Relaxed structures: Ca4YScSe6

In Ca4YScSe6, every Se atom was replaced by S or Te. Each began in the structure of Ca4YScSe6, and the atoms and the lattice relaxed within its symmetry.

Ca4YScSe6 (C2/m), relaxed in BEEF-vdW (VASP):
{"group": "C2/m", "cell": {"a": 7.177, "b": 12.498, "c": 7.176, "beta": 109.66}, "sites": [["Ca", "4g", 0, 0.3309, 0], ["Ca", "4h", 0, 0.1674, 0.5], ["Sc", "2d", 0, 0.5, 0.5], ["Se", "4i", 0.2459, 0.5, 0.2523], ["Se", "8j", 0.2447, 0.3404, 0.7451], ["Y", "2a", 0, 0, 0]]}

Ca4YScSe6 (C2/m), relaxed in r2SCAN+SOC (our DFT code):
{"group": "C2/m", "cell": {"a": 7.099, "b": 12.364, "c": 7.098, "beta": 109.65}, "sites": [["Ca", "4g", 0, 0.3305, 0], ["Ca", "4h", 0, 0.1675, 0.5], ["Sc", "2d", 0, 0.5, 0.5], ["Se", "4i", 0.2449, 0.5, 0.253], ["Se", "8j", 0.2442, 0.34, 0.7447], ["Y", "2a", 0, 0, 0]]}

Ca4YScS6 (C2/m), relaxed in PBEsol (our DFT code):
{"group": "C2/m", "cell": {"a": 6.721, "b": 11.717, "c": 6.718, "beta": 109.65}, "sites": [["Ca", "4g", 0, 0.3304, 0], ["Ca", "4h", 0, 0.1676, 0.5], ["S", "4i", 0.2441, 0.5, 0.2536], ["S", "8j", 0.2434, 0.3408, 0.7439], ["Sc", "2d", 0, 0.5, 0.5], ["Y", "2a", 0, 0, 0]]}

Ca4YScS6 (C2/m), relaxed in BEEF-vdW (VASP):
{"group": "C2/m", "cell": {"a": 6.857, "b": 11.948, "c": 6.855, "beta": 109.66}, "sites": [["Ca", "4g", 0, 0.3313, 0], ["Ca", "4h", 0, 0.1677, 0.5], ["S", "4i", 0.2458, 0.5, 0.2529], ["S", "8j", 0.2445, 0.341, 0.745], ["Sc", "2d", 0, 0.5, 0.5], ["Y", "2a", 0, 0, 0]]}

Ca4YScS6 (C2/m), relaxed in r2SCAN+SOC (our DFT code):
{"group": "C2/m", "cell": {"a": 6.804, "b": 11.856, "c": 6.802, "beta": 109.66}, "sites": [["Ca", "4g", 0, 0.3309, 0], ["Ca", "4h", 0, 0.1678, 0.5], ["S", "4i", 0.2448, 0.5, 0.2536], ["S", "8j", 0.244, 0.3407, 0.7445], ["Sc", "2d", 0, 0.5, 0.5], ["Y", "2a", 0, 0, 0]]}

Ca4YScS6 (C2/m), relaxed in HSE06 (our DFT code):
{"group": "C2/m", "cell": {"a": 6.792, "b": 11.837, "c": 6.79, "beta": 109.67}, "sites": [["Ca", "4g", 0, 0.3305, 0], ["Ca", "4h", 0, 0.1678, 0.5], ["S", "4i", 0.2442, 0.5, 0.2539], ["S", "8j", 0.2434, 0.3413, 0.744], ["Sc", "2d", 0, 0.5, 0.5], ["Y", "2a", 0, 0, 0]]}

Ca4YScTe6 (C2/m), relaxed in PBEsol (our DFT code):
{"group": "C2/m", "cell": {"a": 7.515, "b": 13.109, "c": 7.513, "beta": 109.7}, "sites": [["Ca", "4g", 0, 0.3284, 0], ["Ca", "4h", 0, 0.1665, 0.5], ["Sc", "2d", 0, 0.5, 0.5], ["Te", "4i", 0.2429, 0.5, 0.2515], ["Te", "8j", 0.2431, 0.3401, 0.7434], ["Y", "2a", 0, 0, 0]]}

Ca4YScTe6 (C2/m), relaxed in BEEF-vdW (VASP):
{"group": "C2/m", "cell": {"a": 7.705, "b": 13.426, "c": 7.706, "beta": 109.69}, "sites": [["Ca", "4g", 0, 0.3296, 0], ["Ca", "4h", 0, 0.1671, 0.5], ["Sc", "2d", 0, 0.5, 0.5], ["Te", "4i", 0.2453, 0.5, 0.2515], ["Te", "8j", 0.2444, 0.3406, 0.7448], ["Y", "2a", 0, 0, 0]]}

Ca4YScTe6 (C2/m), relaxed in r2SCAN+SOC (our DFT code):
{"group": "C2/m", "cell": {"a": 7.629, "b": 13.293, "c": 7.629, "beta": 109.69}, "sites": [["Ca", "4g", 0, 0.3293, 0], ["Ca", "4h", 0, 0.167, 0.5], ["Sc", "2d", 0, 0.5, 0.5], ["Te", "4i", 0.2444, 0.5, 0.252], ["Te", "8j", 0.2441, 0.3401, 0.7444], ["Y", "2a", 0, 0, 0]]}

Ca4YScTe6 (C2/m), relaxed in HSE06 (our DFT code):
{"group": "C2/m", "cell": {"a": 7.607, "b": 13.262, "c": 7.607, "beta": 109.73}, "sites": [["Ca", "4g", 0, 0.3285, 0], ["Ca", "4h", 0, 0.1671, 0.5], ["Sc", "2d", 0, 0.5, 0.5], ["Te", "4i", 0.2433, 0.5, 0.2521], ["Te", "8j", 0.2432, 0.3408, 0.7436], ["Y", "2a", 0, 0, 0]]}

Ca4YScS6 (C2/m), held on the lattice of Ca4YScSe6, relaxed in r2SCAN (our DFT code):
{"group": "C2/m", "cell": {"a": 7.099, "b": 12.363, "c": 7.098, "beta": 109.65}, "sites": [["Ca", "4g", 0, 0.3331, 0], ["Ca", "4h", 0, 0.1676, 0.5], ["S", "4i", 0.2475, 0.5, 0.2522], ["S", "8j", 0.2452, 0.3426, 0.7458], ["Sc", "2d", 0, 0.5, 0.5], ["Y", "2a", 0, 0, 0]]}

Ca4YScS6 (C2/m), held on the lattice of Ca4YScSe6, relaxed in PBEsol (our DFT code):
{"group": "C2/m", "cell": {"a": 7.01, "b": 12.218, "c": 7.008, "beta": 109.65}, "sites": [["Ca", "4g", 0, 0.3327, 0], ["Ca", "4h", 0, 0.1675, 0.5], ["S", "4i", 0.2466, 0.5, 0.2528], ["S", "8j", 0.2444, 0.343, 0.7449], ["Sc", "2d", 0, 0.5, 0.5], ["Y", "2a", 0, 0, 0]]}

Ca4YScS6 (C2/m), held on the lattice of Ca4YScSe6, relaxed in BEEF-vdW (VASP):
{"group": "C2/m", "cell": {"a": 7.176, "b": 12.498, "c": 7.175, "beta": 109.65}, "sites": [["Ca", "4g", 0, 0.3338, 0], ["Ca", "4h", 0, 0.1673, 0.5], ["S", "4i", 0.2495, 0.5, 0.2504], ["S", "8j", 0.2463, 0.343, 0.7467], ["Sc", "2d", 0, 0.5, 0.5], ["Y", "2a", 0, 0, 0]]}

Ca4YScS6 (C2/m), held on the lattice of Ca4YScSe6, relaxed in r2SCAN+SOC (our DFT code):
{"group": "C2/m", "cell": {"a": 7.099, "b": 12.365, "c": 7.098, "beta": 109.65}, "sites": [["Ca", "4g", 0, 0.3331, 0], ["Ca", "4h", 0, 0.1676, 0.5], ["S", "4i", 0.2475, 0.5, 0.2522], ["S", "8j", 0.2453, 0.3426, 0.7458], ["Sc", "2d", 0, 0.5, 0.5], ["Y", "2a", 0, 0, 0]]}

Ca4YScS6 (C2/m), held on the lattice of Ca4YScSe6, relaxed in HSE06 (our DFT code):
{"group": "C2/m", "cell": {"a": 7.09, "b": 12.35, "c": 7.089, "beta": 109.68}, "sites": [["Ca", "4g", 0, 0.3328, 0], ["Ca", "4h", 0, 0.1678, 0.5], ["S", "4i", 0.2466, 0.5, 0.253], ["S", "8j", 0.2443, 0.3435, 0.7451], ["Sc", "2d", 0, 0.5, 0.5], ["Y", "2a", 0, 0, 0]]}
